YSiGe (I-4m2)

YSiGe was built from YSi2 (I41/amd) by making a 1 + 1 superlattice of Si and Ge (110) planes.

Our DFT code relaxed the cell in r2SCAN, with our DFT code's soft PAW datasets, plane waves to 500 eV, Gaussian smearing of 0.1 eV. That geometry also served for RPA@r2SCAN (VASP). A copy was also relaxed with PBEsol (our DFT code) and the machine-learned potential PET-OMat-S.

Computing times, on virtual CPUs of a shared AMD EPYC server
Method | k-points | One run
r2SCAN (our DFT code) | 10×10×10 | 73 s on 1 CPU
r2SCAN (VASP) | 10×10×10 | not given
PBEsol (our DFT code) | 10×10×10 | 46 s on 1 CPU
mBEEF (VASP) | 10×10×10 | not given
r2SCAN+SOC (our DFT code) | 10×10×10 | 98 s on 2 CPUs
HSE06 (our DFT code) | 10×10×10 | 60 s on 12 CPUs
HSE12s (our DFT code) | 10×10×10 | 66 s on 12 CPUs
RPA@r2SCAN (VASP) | n/a | not given
PET-OMat-S | n/a | under 1 s on 1 CPU
One run is the wall time to compute the 6-atom cell from scratch, at fixed geometry with those k-points, plus any analysis of its bands, orbitals and charges, which differs between methods. The RPA's time for a cell covers about twenty starts of its program, on the primitive cell and several k-meshes, which count as one run.

The RPA's numerical error is about 5 meV per atom in a crystal with a clear gap and 15 in one without, or at times three times that, so it doesn't resolve smaller differences. The density of states is a broadened average over interpolated bands, and can be 20% or more from the value at the Fermi level itself.

Property | Method and value
Formation energy (eV/atom) | r2SCAN gives −0.565, PBEsol gives −0.603, RPA@r2SCAN gives −0.510, PET-OMat-S gives −0.516
Volume per atom (Å³) | r2SCAN gives 20.44, PBEsol gives 19.93, PET-OMat-S gives 20.68
Bulk modulus (GPa) | PET-OMat-S gives 73
Density of states within 0.4 eV of E_F (states/eV per atom) | r2SCAN gives 0.34, PBEsol gives 0.37

It has no band gap in r2SCAN, and the states at the Fermi level are mainly Y d and Ge p. It has none in HSE06 or HSE12s either.

At 0 K, PET-OMat-S finds no imaginary vibration in a supercell of 24 atoms.

The crystal is tetragonal (I-4m2). Its primitive cell in extended XYZ format, in Å:
6
Lattice="-0.986 2.6063 -2.7866 0.986 -2.6063 -2.7866 -7.3861 -2.7943 -2.7866" pbc="T T T"
Ge -1.253 -0.474 -5.573
Ge -6.133 -2.32 -2.787
Si -3.073 0.327 -4.18
Si -5.3 -0.515 -4.18
Y -3.2 -2.7 -4.18
Y 0 0 -2.787